Orthorhombic AlGa4N3O3 from first principles

This crystal was derived from Al5N3O3 (Pmm2) by replacing 80% of the Al by Ga in an ordered pattern.

The geometry is from r2SCAN (our DFT code, 500 eV cutoff) under symmetry constraints. Values from the hybrid HSE06 (our DFT code), PBEsol (our DFT code) and the hybrid r2SCAN50 (our DFT code) follow a separate relaxation.

Computing times, on virtual CPUs of a shared AMD EPYC server
Method | k-points | One run
r2SCAN (our DFT code) | 8×3×6 | 57 s on 1 CPU
PBEsol (our DFT code) | 8×3×6 | 33 s on 1 CPU
MS0 (VASP) | 8×3×6 | not given
r2SCAN50 (our DFT code) | 5×2×4 | 1.8 min on 1 CPU
HSE06 (our DFT code) | 5×2×4 | 49 s on 1 CPU
One run is the wall time to compute the 11-atom cell from scratch, at fixed geometry with those k-points, plus any analysis of its bands, orbitals and charges, which differs between methods. Semilocal runs correct the energies, forces and stresses of r2SCAN50 (our DFT code) and HSE06 (our DFT code) for a coarse k-mesh, and a single run's time leaves them out.

r2SCAN50 is a global hybrid on r2SCAN. r2SCAN50 typically makes a semiconductor's gap 2.2 eV too wide. The HSE06 k-mesh is coarse, which can put its gap about 0.05 eV off.

data_AlGa4N3O3
_symmetry_space_group_name_H-M 'Pmm2'
_symmetry_Int_Tables_number 25
_cell_length_a 3.143
_cell_length_b 9.48
_cell_length_c 4.454
_cell_angle_alpha 90
_cell_angle_beta 90
_cell_angle_gamma 90
loop_
_atom_site_label
_atom_site_fract_x
_atom_site_fract_y
_atom_site_fract_z
N1 0.5 0 0.2424
N2 0 0.1646 0.7594
O1 0 0.5 0.812
O2 0.5 0.314 0.2393
Al1 0 0 0.0058
Ga1 0 0.3367 0.0055
Ga2 0.5 0.1633 0.5094

Al has 4 N at 1.89 to 1.91 Å.

Band gap (eV): r2SCAN gives 2.48, HSE06 gives 3.59, PBEsol gives 1.82, r2SCAN50 gives 7.17
Formation energy (eV/atom): r2SCAN gives −1.394, HSE06 gives −1.289, PBEsol gives −1.275
Volume per atom (Å³): r2SCAN gives 12.07, HSE06 gives 12.14, PBEsol gives 12.10, r2SCAN50 gives 11.74
Mean static permittivity: r2SCAN gives 8.7, PBEsol gives 9.4
Bulk modulus (GPa): HSE06 gives 123, PBEsol gives 115
Harmonic-mean electron mass (m_e): r2SCAN gives 0.274, HSE06 gives 0.284, PBEsol gives 0.256

In r2SCAN the gap is direct; the valence edge is mainly O p; the conduction edge is mainly Ga s and N s.

At 0 K, r2SCAN finds no imaginary vibration at the zone centre. Its r2SCAN energy of mixing from Al5N3O3 and Ga5N3O3 in the Pmm2 structure is +40 meV/atom.